Relaxed structures: MgTiO3

The amount of N in MgTiO3 was varied, by putting it in place of one O atom in cells of 40 and 10 atoms. In each cell the atoms and the lattice relaxed.

N substituting for O in MgTiO3 (R-3), 4.17% N, spin-polarized, relaxed in PBEsol (VASP):
40
Lattice="-5.092 -2.9238 4.6491 5.0275 -2.8999 4.5941 -0.0115 5.8516 4.6391" pbc="T T T"
Ti 0.019 -0.014 2.007
O 0.651 -1.37 3.414
O -1.562 0.096 3.443
O 0.834 1.298 3.412
Mg 2.479 -1.477 4.298
Mg -2.559 -1.444 4.346
Mg 0.01 2.937 4.33
Mg -0.035 0.022 4.933
O 1.659 -2.76 5.766
O -3.413 -2.737 5.841
O 4.036 -1.554 5.788
O -3.276 -0.052 5.813
O 1.796 -0.065 5.835
O 1.513 2.85 5.824
O -0.7 4.312 5.839
O -1.007 -1.527 5.869
O -0.891 1.649 5.852
Ti 0.028 -2.907 6.612
Ti -2.582 1.457 6.646
Ti 2.494 1.494 6.628
Ti 2.556 -1.417 7.201
Ti -2.559 -1.475 7.281
Ti -0.059 2.925 7.256
O 0.638 -4.276 8.049
N 0.787 -1.601 7.993
O 3.213 0.115 8.035
O 0.953 1.577 8.049
O 3.345 2.766 8.037
O -1.647 -2.85 8.07
O -1.89 0.086 8.062
O -4.1 1.565 8.073
O -1.711 2.768 8.084
Mg -0.057 0.055 8.997
Mg 2.499 1.459 9.533
Mg -0.125 -2.911 9.552
Mg -2.578 1.477 9.574
O -0.926 -1.274 10.478
O 1.482 -0.051 10.466
O -0.757 1.377 10.483
Ti -0.079 0.038 11.879

N substituting for O in MgTiO3 (R-3), 16.7% N, spin-polarized, relaxed in PBEsol (VASP):
10
Lattice="2.5887 4.4208 -0.0285 -2.5041 4.3718 0.0829 -0.1303 -2.9021 4.65" pbc="T T T"
Mg -0.026 2.907 0.316
O 1.817 2.869 1.196
O -0.835 4.55 1.234
O -0.997 1.383 1.277
Ti 0.049 0.004 2.004
Ti 0.043 5.888 2.662
N 0.785 1.327 3.387
O -1.887 3.037 3.518
O 0.9 4.507 3.501
Mg -0.079 2.981 4.426

N substituting for O in MgTiO3 (R-3), 16.7% N, spin-polarized, relaxed in r2SCAN (VASP):
10
Lattice="2.5949 4.429 -0.0273 -2.5056 4.3773 0.0886 -0.136 -2.903 4.6573" pbc="T T T"
Mg -0.031 2.911 0.316
O 1.816 2.874 1.189
O -0.835 4.552 1.243
O -0.997 1.393 1.28
Ti 0.04 -0.003 2.008
Ti 0.051 5.896 2.668
N 0.781 1.346 3.404
O -1.88 3.043 3.526
O 0.904 4.508 3.509
Mg -0.082 2.995 4.451
